Relaxed structures: CaMg2Cu2

The outermost plane of Mg on both faces of a (010) film of CaMg2Cu2 was replaced by Cd, In or Hg. The film has 10 atoms in its cell. They relaxed, at the in-plane lattice that an earlier step gave it.

A (010) film of CaMg2Cu2, about 9 Å thick (on the ordered crystal's own axes), relaxed in PBEsol (GPAW):
10
Lattice="5.3768 0 0 0 4.1738 0 0 0 19.7915" pbc="T T F"
Mg 0.005 2.087 6.567
Ca 2.701 0 7.029
Cu 0.059 0 8.232
Cu 1.433 2.087 8.773
Mg 4.14 2.087 9.367
Mg 1.451 0 10.425
Cu 4.122 0 11.018
Cu 2.747 2.087 11.559
Ca 0.012 2.087 12.763
Mg 2.694 0 13.224

A (010) film of CaMg2Cu2, about 9 Å thick (on the ordered crystal's own axes), relaxed in LDA (our DFT code):
10
Lattice="5.3768 0 0 0 4.1738 0 0 0 19.7915" pbc="T T F"
Mg 0.022 2.087 6.688
Ca 2.695 0 7.184
Cu 0.049 0 8.312
Cu 1.427 2.087 8.859
Mg 4.144 2.087 9.365
Mg 1.455 0 10.426
Cu 4.116 0 10.933
Cu 2.738 2.087 11.479
Ca 0.007 2.087 12.608
Mg 2.711 0 13.103

A (010) film of CaMg2Cu2, about 9 Å thick (on the ordered crystal's own axes), with Cd for the outermost Mg, relaxed in PBEsol (GPAW):
10
Lattice="5.3768 0 0 0 4.1738 0 0 0 19.641" pbc="T T F"
Cd 5.318 2.087 6.573
Ca 2.686 0 6.866
Cu 0.069 0 8.208
Cu 1.486 2.087 8.746
Mg 4.155 2.087 9.28
Mg 1.467 0 10.361
Cu 4.175 0 10.895
Cu 2.758 2.087 11.433
Ca 5.375 2.087 12.775
Cd 2.629 0 13.068

A (010) film of CaMg2Cu2, about 9 Å thick (on the ordered crystal's own axes), with Cd for the outermost Mg, relaxed in LDA (our DFT code):
10
Lattice="5.3768 0 0 0 4.1738 0 0 0 19.641" pbc="T T F"
Cd 5.339 2.087 6.702
Ca 2.683 0 7.021
Cu 0.055 0 8.288
Cu 1.484 2.087 8.839
Mg 4.154 2.087 9.279
Mg 1.465 0 10.362
Cu 4.173 0 10.802
Cu 2.743 2.087 11.353
Ca 5.372 2.087 12.62
Cd 2.65 0 12.939

A (010) film of CaMg2Cu2, about 9 Å thick (on the ordered crystal's own axes), with In for the outermost Mg, relaxed in PBEsol (GPAW):
10
Lattice="5.3768 0 0 0 4.1738 0 0 0 19.641" pbc="T T F"
In 5.347 2.087 6.467
Ca 2.694 0 6.758
Cu 0.065 0 8.184
Cu 1.461 2.087 8.713
Mg 4.148 2.087 9.284
Mg 1.459 0 10.357
Cu 4.15 0 10.928
Cu 2.753 2.087 11.457
Ca 0.005 2.087 12.883
In 2.659 0 13.174

A (010) film of CaMg2Cu2, about 9 Å thick (on the ordered crystal's own axes), with In for the outermost Mg, relaxed in LDA (our DFT code):
10
Lattice="5.3768 0 0 0 4.1738 0 0 0 19.641" pbc="T T F"
In 0.005 2.087 6.605
Ca 2.691 0 6.904
Cu 0.047 0 8.275
Cu 1.454 2.087 8.823
Mg 4.14 2.087 9.277
Mg 1.452 0 10.364
Cu 4.143 0 10.818
Cu 2.736 2.087 11.366
Ca 0.003 2.087 12.737
In 2.693 0 13.036

A (010) film of CaMg2Cu2, about 9 Å thick (on the ordered crystal's own axes), with Hg for the outermost Mg, relaxed in PBEsol (GPAW):
10
Lattice="5.3768 0 0 0 4.1738 0 0 0 19.641" pbc="T T F"
Hg 5.245 2.087 6.579
Ca 2.688 0 6.819
Cu 0.092 0 8.232
Cu 1.513 2.087 8.747
Mg 4.176 2.087 9.28
Mg 1.487 0 10.361
Cu 4.202 0 10.894
Cu 2.781 2.087 11.409
Ca 0 2.087 12.822
Hg 2.557 0 13.062

A (010) film of CaMg2Cu2, about 9 Å thick (on the ordered crystal's own axes), with Hg for the outermost Mg, relaxed in LDA (our DFT code):
10
Lattice="5.3768 0 0 0 4.1738 0 0 0 19.641" pbc="T T F"
Hg 5.254 2.087 6.726
Ca 2.692 0 6.976
Cu 0.078 0 8.307
Cu 1.514 2.087 8.838
Mg 4.176 2.087 9.285
Mg 1.487 0 10.356
Cu 4.203 0 10.803
Cu 2.767 2.087 11.334
Ca 0.004 2.087 12.665
Hg 2.566 0 12.915
